Cd2HgZnSe4 (R3m)

This crystal was built from Cd2HgZnTe4 (R3m; itself made from CdTe by substitution) by replacing Te by Se.

How was it computed?
The geometry is from r2SCAN (our DFT code, 500 eV cutoff) under symmetry constraints. Single-point runs followed with the hybrid HSE06 (VASP).

Computing times, on virtual CPUs of a shared AMD EPYC server
Method | k-points | One run
r2SCAN (our DFT code) | 8×8×8 | 2.9 min on 1 CPU
r2SCAN+SOC (our DFT code) | 8×8×8 | 4.3 min on 4 CPUs
r2SCANh (VASP) | 4×4×4 | not given
HSE06 (VASP) | 4×4×4 | not given
One run is the wall time to compute the 8-atom cell from scratch, at fixed geometry with those k-points, plus any analysis of its bands, orbitals and charges, which differs between methods. Semilocal runs correct the energies, forces and stresses of HSE06 (VASP) for a coarse k-mesh, and a single run's time leaves them out.

Spin-orbit coupling is left out of the properties listed below, though the crystal holds Hg. For the thermal conductivity, force constants were fitted to randomly displaced supercells, with k-meshes of their own, for the phonons' Boltzmann equation with three-phonon, four-phonon and isotope scattering. The crystal is perfect, ordered and at its 0 K volume, and conduction and scattering by electrons are left out. With r2SCAN or PBEsol, half of about 90 measured crystals came within a fifth and nine in ten within a factor of 2, not counting the softest and most anharmonic, for which no value is given. Heat that tunnels between modes is added, by Wigner's formula. Where a gap was too narrow for Born charges, long-range dipole forces are left out, which in tests changed a value by up to about 10%. A random alloy can conduct several times less than an ordered one, and tens of times less if its masses differ widely. A learned potential lacks long-range dipole forces, and is typically 10 to 25% from DFT. The HSE06 k-mesh is coarse, which can put its gap about 0.05 eV off.

Where are the atoms?
The crystal is trigonal, R3m (No. 160, hexagonal axes), with a = 4.252 Å, c = 42.039 Å. Its sites are Zn 3a (0, 0, 0.0000); Cd 3a (0, 0, 0.7476), 3a (0, 0, 0.5000); Se 3a (0, 0, 0.0583), 3a (0, 0, 0.8105), 3a (0, 0, 0.5629), 3a (0, 0, 0.3170); Hg 3a (0, 0, 0.2538).

What does the calculation predict?
Property | Method and value
Band gap (eV) | r2SCAN gives 0.51, HSE06 gives 1.00
Formation energy (eV/atom) | r2SCAN gives −0.634
Volume per atom (Å³) | r2SCAN gives 27.43
Mean lattice thermal conductivity at 300 K (W/(m K)) | r2SCAN gives 1.49

In r2SCAN the gap is direct; the valence edge is mainly Se p; the conduction edge is mainly Cd s, Se s and Hg s. OptB88-vdW in the program VASP disagrees on the band gap, giving 0.00 eV. vdW-DF3-opt2 typically makes a semiconductor's gap 1.2 eV too narrow. VdW-DF3-opt2 in the program Quantum ESPRESSO disagrees on the band gap, giving 0.00 eV.

What is known of its stability?
At 0 K, r2SCAN finds no imaginary vibration at the zone centre.